Relaxed structures: ZrSn4S10

Sheets with different numbers of layers were taken from layered ZrSn4S10, stacked as in the bulk. Each sheet stands free in vacuum, and its atoms and in-plane lattice relaxed.

ZrSn4S10 (C2/m), relaxed in rVV10:
{"group": "C2/m", "cell": {"a": 22.547, "b": 3.729, "c": 8.817, "beta": 107.25}, "sites": [["S", "4i", 0.0151, 0, 0.2152], ["S", "4i", 0.0832, 0.5, 0.5846], ["S", "4i", 0.1148, 0.5, 0.0125], ["S", "4i", 0.184, 0, 0.3836], ["S", "4i", 0.2156, 0, 0.8141], ["Sn", "4i", 0.0992, 0.5, 0.2974], ["Sn", "4i", 0.1996, 0, 0.0976], ["Zr", "2c", 0, 0, 0.5]]}

ZrSn4S10 (C2/m), relaxed in r2SCAN+D3(BJ)-ATM:
{"group": "C2/m", "cell": {"a": 22.422, "b": 3.662, "c": 8.802, "beta": 104.8}, "sites": [["S", "4i", 0.0176, 0, 0.2186], ["S", "4i", 0.0823, 0.5, 0.5773], ["S", "4i", 0.1174, 0.5, 0.0179], ["S", "4i", 0.1815, 0, 0.3759], ["S", "4i", 0.218, 0, 0.8207], ["Sn", "4i", 0.0993, 0.5, 0.296], ["Sn", "4i", 0.1996, 0, 0.0975], ["Zr", "2c", 0, 0, 0.5]]}

A sheet of ZrSn4S10 (C2/m), 1 layer, relaxed in r2SCAN+D3(BJ):
15
Lattice="16.0024 -0.0066 0 -0.4177 3.6392 0 0 0 16.0154" pbc="T T F"
S 1.086 0.125 6.506
S 13.708 1.574 6.505
S 7.413 0.851 6.6
S 4.066 2.31 6.569
S 10.346 3.031 6.552
Sn -0.172 1.824 7.945
Zr 3.21 0.368 8.008
Sn 9.535 1.095 8.04
Sn 12.469 3.275 7.975
Sn 6.174 2.552 8.07
S 1.936 2.066 9.446
S 14.591 3.518 9.415
S 5.333 0.612 9.509
S 11.658 1.338 9.463
S 8.296 2.796 9.51

A sheet of ZrSn4S10 (C2/m), 1 layer, relaxed in rVV10:
15
Lattice="16.2766 -0.0051 0 -0.4245 3.6982 0 0 0 16.0154" pbc="T T F"
S 1.126 0.129 6.481
S 13.947 1.601 6.471
S 10.521 3.081 6.524
S 7.531 0.865 6.574
S 4.11 2.345 6.555
Sn -0.165 1.855 7.939
Zr 3.265 0.375 8.008
Sn 9.696 1.113 8.044
Sn 12.686 3.33 7.971
Sn 6.27 2.593 8.076
S 14.85 3.578 9.441
S 5.403 0.62 9.535
S 11.861 1.362 9.492
S 1.995 2.103 9.461
S 8.434 2.842 9.544

A sheet of ZrSn4S10 (C2/m), 1 layer, relaxed in r2SCAN+D3(BJ)-ATM:
15
Lattice="16.0068 -0.0066 0 -0.4178 3.64 0 0 0 16.0154" pbc="T T F"
S 1.086 0.125 6.507
S 13.712 1.574 6.506
S 7.416 0.851 6.601
S 4.067 2.311 6.57
S 10.349 3.032 6.553
Sn -0.172 1.824 7.945
Zr 3.211 0.369 8.008
Sn 9.538 1.095 8.041
Sn 12.472 3.276 7.975
Sn 6.176 2.553 8.07
S 1.936 2.066 9.445
S 14.594 3.519 9.414
S 5.335 0.612 9.508
S 11.661 1.339 9.462
S 8.298 2.797 9.509

A sheet of ZrSn4S10 (C2/m), 2 layers, relaxed in r2SCAN+D3(BJ):
30
Lattice="16.0074 -0.0062 0 -0.4178 3.6394 0 0 0 21.8604" pbc="T T F"
S 1.081 0.124 6.449
S 7.444 0.855 6.535
S 13.723 1.575 6.479
S 4.086 2.313 6.477
S 10.372 3.034 6.516
Zr 3.225 0.37 7.91
Sn -0.156 1.826 7.906
Sn 9.555 1.097 7.997
Sn 6.19 2.554 7.993
Sn 12.488 3.277 7.951
S 5.34 0.613 9.419
S 11.672 1.34 9.432
S 1.972 2.07 9.368
S 14.619 3.522 9.383
S 8.303 2.797 9.454
S 1.171 0.134 12.428
S 7.503 0.861 12.441
S 4.122 2.317 12.406
S 13.813 1.586 12.478
S 10.454 3.044 12.493
Sn 3.287 0.377 13.864
Sn -0.063 1.836 13.909
Sn 6.235 2.559 13.868
Zr 9.618 1.104 13.951
Sn 12.581 3.288 13.955
S 5.399 0.62 15.325
S 2.053 2.079 15.344
S 11.762 1.35 15.412
S 8.339 2.801 15.383
S 14.71 3.532 15.381

A sheet of ZrSn4S10 (C2/m), 2 layers, relaxed in rVV10:
30
Lattice="16.3056 -0.0043 0 -0.4251 3.7032 0 0 0 21.8604" pbc="T T F"
S 1.096 0.126 6.466
S 13.979 1.605 6.519
S 4.143 2.352 6.478
S 7.578 0.87 6.564
S 10.562 3.088 6.552
Zr 3.276 0.376 7.894
Sn -0.149 1.859 7.969
Sn 12.721 3.336 8.019
Sn 9.73 1.117 8.062
Sn 6.297 2.599 8.052
S 2.05 2.111 9.4
S 5.395 0.619 9.472
S 11.886 1.364 9.53
S 8.447 2.846 9.549
S 14.903 3.587 9.479
S 1.196 0.137 12.33
S 4.21 2.359 12.311
S 7.687 0.882 12.388
S 14.059 1.614 12.381
S 10.608 3.094 12.46
Sn 3.353 0.385 13.798
Sn -0.064 1.869 13.842
Sn 6.36 2.606 13.809
Sn 12.806 3.346 13.891
Zr 9.806 1.126 13.967
S 5.505 0.632 15.296
S 2.095 2.116 15.308
S 14.984 3.596 15.342
S 11.986 1.376 15.395
S 8.514 2.853 15.382

A sheet of ZrSn4S10 (C2/m), 2 layers, relaxed in r2SCAN+D3(BJ)-ATM:
30
Lattice="16.0156 -0.0061 0 -0.418 3.6411 0 0 0 21.8604" pbc="T T F"
S 1.088 0.125 6.435
S 7.445 0.855 6.513
S 13.733 1.576 6.452
S 4.083 2.313 6.47
S 10.377 3.036 6.487
Zr 3.228 0.371 7.909
Sn -0.157 1.827 7.884
Sn 12.494 3.279 7.922
Sn 9.56 1.097 7.968
Sn 6.193 2.555 7.972
S 5.349 0.614 9.405
S 11.678 1.341 9.402
S 1.967 2.07 9.358
S 8.31 2.798 9.428
S 14.623 3.523 9.358
S 4.122 2.318 12.433
S 1.172 0.134 12.458
S 7.5 0.861 12.455
S 13.824 1.587 12.502
S 10.464 3.046 12.502
Sn 3.289 0.378 13.892
Sn -0.063 1.837 13.939
Sn 6.239 2.561 13.888
Zr 9.622 1.104 13.952
Sn 12.588 3.29 13.976
S 5.405 0.62 15.348
S 11.761 1.35 15.426
S 2.055 2.08 15.373
S 8.348 2.803 15.391
S 14.714 3.534 15.408
